Relaxed structures: ZrTiC2

Films of ZrTiC2 with (010) faces were cut to different thicknesses. Each has the bulk's composition, and bare surfaces. The in-plane lattice was held at the bulk's, and all atoms relaxed.

The (010) surface of ZrTiC2 (Pmmn), 4.6 Å film, relaxed in PBE (VASP):
8
Lattice="6.3993 0 0 0 3.2036 0 0 0 15.2771" pbc="T T F"
Zr 2.404 1.602 6.494
C 0.729 0 6.551
C 4.072 0 6.554
Ti 5.601 1.602 6.669
Ti 0.799 0 8.608
C 2.328 1.602 8.723
C 5.671 1.602 8.727
Zr 3.996 0 8.783

The (010) surface of ZrTiC2 (Pmmn), 6.8 Å film, relaxed in PBE (VASP):
12
Lattice="6.3993 0 0 0 3.2036 0 0 0 17.5541" pbc="T T F"
C 4.079 0 6.486
Zr 2.381 1.602 6.525
C 0.716 0 6.556
Ti 5.616 1.602 6.674
Ti 0.794 0 8.777
Zr 4.002 0 8.777
C 2.328 1.602 8.777
C 5.665 1.602 8.777
Ti 5.616 1.602 10.88
C 0.716 0 10.998
Zr 2.381 1.602 11.029
C 4.079 0 11.068

The (010) surface of ZrTiC2 (Pmmn), 9.1 Å film, relaxed in PBE (VASP):
16
Lattice="6.3993 0 0 0 3.2036 0 0 0 19.831" pbc="T T F"
C 0.718 0 6.533
C 4.089 0 6.472
Zr 2.389 1.602 6.519
Ti 5.625 1.602 6.689
C 2.332 1.602 8.75
Ti 0.79 0 8.801
Zr 4.021 0 8.797
C 5.675 1.602 8.801
C 0.724 0 11.03
Zr 2.378 1.602 11.034
Ti 5.61 1.602 11.03
C 4.067 0 11.082
Ti 0.775 0 13.142
Zr 4.011 0 13.312
C 5.681 1.602 13.298
C 2.311 1.602 13.359
